Relaxed structures: GaAl3AsSb3

A uniaxial stress strained GaAl3AsSb3 along [1-100]. Positive strain is tensile. Indices refer to the conventional cell of the ordered crystal (R3m). The atoms and the rest of the lattice relaxed, so that the only stress is the imposed one.

GaAl3AsSb3 (R3m), relaxed in PBEsol:
{"group": "R3m", "cell": {"a": 4.263, "c": 41.754}, "sites": [["Al", "3a", 0, 0, 0.2462], ["Al", "3a", 0, 0, 0.5035], ["Al", "3a", 0, 0, 0.9991], ["As", "3a", 0, 0, 0.5626], ["Ga", "3a", 0, 0, 0.7513], ["Sb", "3a", 0, 0, 0.0628], ["Sb", "3a", 0, 0, 0.31], ["Sb", "3a", 0, 0, 0.8145]]}

GaAl3AsSb3 (R3m), -3% uniaxial strain along [1-100], relaxed in r2SCAN:
{"group": "Cm", "cell": {"a": 7.182, "b": 4.318, "c": 14.262, "beta": 100.41}, "sites": [["Al", "2a", 0.0022, 0.5, 0.5111], ["Al", "2a", 0.2461, 0, 0.7392], ["Al", "2a", 0.4967, 0.5, 0.9978], ["As", "2a", 0.0643, 0.5, 0.6872], ["Ga", "2a", 0.2495, 0.5, 0.2545], ["Sb", "2a", 0.0639, 0, 0.1879], ["Sb", "2a", 0.3109, 0, 0.9294], ["Sb", "2a", 0.3164, 0.5, 0.443]]}

GaAl3AsSb3 (R3m), -3% uniaxial strain along [1-100], relaxed in PBEsol:
{"group": "Cm", "cell": {"a": 7.163, "b": 4.309, "c": 14.224, "beta": 100.45}, "sites": [["Al", "2a", 0.0023, 0.5, 0.5111], ["Al", "2a", 0.2459, 0, 0.739], ["Al", "2a", 0.4966, 0.5, 0.9979], ["As", "2a", 0.0646, 0.5, 0.6875], ["Ga", "2a", 0.2494, 0.5, 0.2545], ["Sb", "2a", 0.064, 0, 0.188], ["Sb", "2a", 0.3108, 0, 0.9293], ["Sb", "2a", 0.3166, 0.5, 0.4427]]}

GaAl3AsSb3 (R3m), -1.5% uniaxial strain along [1-100], relaxed in r2SCAN:
{"group": "Cm", "cell": {"a": 7.293, "b": 4.295, "c": 14.221, "beta": 100.19}, "sites": [["Al", "2a", 0.0029, 0.5, 0.5108], ["Al", "2a", 0.2463, 0, 0.739], ["Al", "2a", 0.498, 0.5, 0.9975], ["As", "2a", 0.0633, 0.5, 0.6873], ["Ga", "2a", 0.2505, 0.5, 0.2543], ["Sb", "2a", 0.0633, 0, 0.1881], ["Sb", "2a", 0.3104, 0, 0.9298], ["Sb", "2a", 0.3154, 0.5, 0.4432]]}

GaAl3AsSb3 (R3m), -1.5% uniaxial strain along [1-100], relaxed in PBEsol:
{"group": "Cm", "cell": {"a": 7.273, "b": 4.285, "c": 14.179, "beta": 100.21}, "sites": [["Al", "2a", 0.0029, 0.5, 0.5108], ["Al", "2a", 0.2461, 0, 0.7388], ["Al", "2a", 0.4979, 0.5, 0.9976], ["As", "2a", 0.0636, 0.5, 0.6877], ["Ga", "2a", 0.2504, 0.5, 0.2542], ["Sb", "2a", 0.0634, 0, 0.1882], ["Sb", "2a", 0.3104, 0, 0.9297], ["Sb", "2a", 0.3154, 0.5, 0.4431]]}

GaAl3AsSb3 (R3m), +1.5% uniaxial strain along [1-100], relaxed in r2SCAN:
{"group": "Cm", "cell": {"a": 7.515, "b": 4.256, "c": 14.136, "beta": 99.89}, "sites": [["Al", "2a", 0, 0, 0.9969], ["Al", "2a", 0.0041, 0.5, 0.5102], ["Al", "2a", 0.2462, 0, 0.7387], ["As", "2a", 0.0618, 0.5, 0.6877], ["Ga", "2a", 0.2521, 0.5, 0.2536], ["Sb", "2a", 0.0623, 0, 0.1886], ["Sb", "2a", 0.3097, 0, 0.9305], ["Sb", "2a", 0.3138, 0.5, 0.4439]]}

GaAl3AsSb3 (R3m), +1.5% uniaxial strain along [1-100], relaxed in PBEsol:
{"group": "Cm", "cell": {"a": 7.495, "b": 4.244, "c": 14.087, "beta": 99.88}, "sites": [["Al", "2a", 0.0001, 0, 0.9969], ["Al", "2a", 0.0041, 0.5, 0.5102], ["Al", "2a", 0.2462, 0, 0.7384], ["As", "2a", 0.0618, 0.5, 0.6881], ["Ga", "2a", 0.2521, 0.5, 0.2535], ["Sb", "2a", 0.0623, 0, 0.1887], ["Sb", "2a", 0.3097, 0, 0.9304], ["Sb", "2a", 0.3137, 0.5, 0.4438]]}

GaAl3AsSb3 (R3m), +3% uniaxial strain along [1-100], relaxed in r2SCAN:
{"group": "Cm", "cell": {"a": 7.626, "b": 4.24, "c": 14.093, "beta": 99.8}, "sites": [["Al", "2a", 0.0009, 0, 0.9965], ["Al", "2a", 0.0047, 0.5, 0.5099], ["Al", "2a", 0.2459, 0, 0.7385], ["As", "2a", 0.0612, 0.5, 0.6879], ["Ga", "2a", 0.2527, 0.5, 0.2533], ["Sb", "2a", 0.0619, 0, 0.1888], ["Sb", "2a", 0.3094, 0, 0.9309], ["Sb", "2a", 0.3132, 0.5, 0.4442]]}

GaAl3AsSb3 (R3m), +3% uniaxial strain along [1-100], relaxed in PBEsol:
{"group": "Cm", "cell": {"a": 7.606, "b": 4.226, "c": 14.041, "beta": 99.77}, "sites": [["Al", "2a", 0.0012, 0, 0.9965], ["Al", "2a", 0.0047, 0.5, 0.51], ["Al", "2a", 0.246, 0, 0.7381], ["As", "2a", 0.0611, 0.5, 0.6884], ["Ga", "2a", 0.2528, 0.5, 0.2533], ["Sb", "2a", 0.0618, 0, 0.1889], ["Sb", "2a", 0.3094, 0, 0.9308], ["Sb", "2a", 0.313, 0.5, 0.4441]]}

GaAl3AsSb3 (R3m), +3% uniaxial strain along [1-100], other dimensions held, relaxed in r2SCAN:
{"group": "Cm", "cell": {"a": 7.626, "b": 4.275, "c": 14.192, "beta": 100.32}, "sites": [["Al", "2a", 0.0008, 0, 0.9966], ["Al", "2a", 0.0045, 0.5, 0.5098], ["Al", "2a", 0.2462, 0, 0.7387], ["As", "2a", 0.0616, 0.5, 0.6876], ["Ga", "2a", 0.2525, 0.5, 0.2534], ["Sb", "2a", 0.0618, 0, 0.1888], ["Sb", "2a", 0.3094, 0, 0.9309], ["Sb", "2a", 0.3132, 0.5, 0.4442]]}

GaAl3AsSb3 (R3m), +3% uniaxial strain along [1-100], other dimensions held, relaxed in PBEsol:
{"group": "Cm", "cell": {"a": 7.606, "b": 4.263, "c": 14.147, "beta": 100.32}, "sites": [["Al", "2a", 0.001, 0, 0.9966], ["Al", "2a", 0.0045, 0.5, 0.5099], ["Al", "2a", 0.2463, 0, 0.7383], ["As", "2a", 0.0615, 0.5, 0.6881], ["Ga", "2a", 0.2526, 0.5, 0.2533], ["Sb", "2a", 0.0617, 0, 0.1889], ["Sb", "2a", 0.3094, 0, 0.9308], ["Sb", "2a", 0.3129, 0.5, 0.4441]]}
